Tetragonal La3BiAl2O9 from first principles

La3BiAl2O9 was modelled from La3FeAl2O9 (P4/mmm; itself made from LaAlO3 by substitution) by replacing Fe by Ti, then replacing Ti by Bi.

Structure relaxed by PBE in the program VASP. Relaxed separately: the machine-learned potential PET-OMat-S.

Computing times, on virtual CPUs of a shared server
Method | k-points | One run
PBE (VASP) | 9×9×3 | 3.1 min on 4 CPUs
r2SCAN (VASP) | 9×9×3 | 14 min on 4 CPUs
PET-OMat-S | n/a | under 1 s on 1 CPU
One run is the wall time to compute the 15-atom cell from scratch, at fixed geometry with those k-points, plus any analysis of its bands, orbitals and charges, which differs between methods.

A machine-learned potential finds that this structure, once disturbed, distorts and gains at least 263 meV per atom. The density of states is a broadened average over interpolated bands, and can be 20% or more from the value at the Fermi level itself. The orbitals' densities at the program's own Fermi level add up to more than the PBE density of states. Two such values in three are over 10% too low, and some by half.

The crystal is tetragonal (P4/mmm). Its primitive cell in extended XYZ format, in Å:
15
Lattice="2.8992 0 2.8992 2.8992 0 -2.8992 0 11.8898 0" pbc="T T T"
O 1.45 7.779 -1.45
O 0 9.563 0
O 1.45 7.779 1.45
O 1.45 0 -1.45
O 0 2.327 0
O 1.45 0 1.45
O 1.45 4.11 -1.45
O 0 5.945 0
O 1.45 4.11 1.45
Al 0 7.749 0
Al 0 4.14 0
Bi 0 0 0
La 2.899 9.515 0
La 2.899 2.375 0
La 2.899 5.945 0

Property | PBE | PET-OMat-S
Formation energy (eV/atom) | −2.617 | n/a
Volume per atom (Å³) | 13.33 | 13.36
Density of states within 0.4 eV of E_F (states/eV per atom) | 0.31 | n/a

It has no band gap in PBE, and the states at the Fermi level are mainly La f, O p and La d.

At 0 K, PET-OMat-S finds it unstable, with imaginary vibration at the zone centre (down to 295i cm⁻¹).